Relaxed structures: InAs

In InAs, one In atom in 16 was replaced by Al or Zn. All runs used one cell of 32 atoms, in which the atoms and the lattice relaxed.

Al substituting for In in InAs (F-43m), 1 in 16, relaxed in PBE (Quantum ESPRESSO):
{"group": "I-43m", "cell": {"a": 12.315}, "sites": [["Al", "2a", 0, 0, 0], ["As", "8c", 0.1179, 0.1179, 0.1179], ["As", "24g", 0.1244, 0.3738, 0.3738], ["In", "6b", 0, 0, 0.5], ["In", "24g", 0.0003, 0.2477, 0.7523]]}

Zn substituting for In in InAs (F-43m), 1 in 16, relaxed in PBE (Quantum ESPRESSO):
{"group": "I-43m", "cell": {"a": 12.306}, "sites": [["As", "8c", 0.1177, 0.1177, 0.1177], ["As", "24g", 0.1254, 0.3744, 0.3744], ["In", "6b", 0, 0, 0.5], ["In", "24g", 0.0022, 0.2473, 0.2473], ["Zn", "2a", 0, 0, 0]]}
